CoSnCSe (I212121)

This crystal was derived from ZnSnCSe (I212121; itself made from ZnSnP2 by substitution) by replacing Zn by Co.

Structure relaxed by PBE in the program GPAW. Relaxed separately: the machine-learned potential PET-OMat-S.

Computing times, on virtual CPUs of a shared server
Method | k-points | One run
PBE (GPAW) | 9×9×9 | 3.9 min on 8 CPUs
PET-OMat-S | n/a | under 1 s on 1 CPU
One run is the wall time to compute the 8-atom cell from scratch, at fixed geometry with those k-points, plus any analysis of its bands, orbitals and charges, which differs between methods.

An atom moved by 0.9 Å as the cell relaxed, so its bonds may not be those that it was built with. The cell's proportions changed by 29% as it relaxed. A machine-learned potential finds that this structure, once disturbed, distorts and gains at least 31 meV per atom. The density of states is a broadened average over interpolated bands, and can be 20% or more from the value at the Fermi level itself. The properties listed below are for a state with no moment on Co. The formation energy's elemental references include diamond-cubic C.

data_CoSnCSe
_symmetry_space_group_name_H-M 'I212121'
_symmetry_Int_Tables_number 24
_cell_length_a 4.868
_cell_length_b 5.99
_cell_length_c 10.114
_cell_angle_alpha 90
_cell_angle_beta 90
_cell_angle_gamma 90
loop_
_atom_site_label
_atom_site_fract_x
_atom_site_fract_y
_atom_site_fract_z
C1 0.0574 0 0.25
Co1 0 0.25 0.3387
Se1 0.25 0.5375 0
Sn1 0 0.25 0.8049

Formation energy (eV/atom): PBE gives 0.425, PET-OMat-S gives 0.418
Volume per atom (Å³): PBE gives 18.43, PET-OMat-S gives 17.92
Density of states at E_F (states/eV per atom): PBE gives 0.56

It has no band gap in PBE.

At 0 K, PET-OMat-S finds it unstable, with imaginary vibration at the zone centre (down to 38i cm⁻¹). In PBE it is unstable against its elements.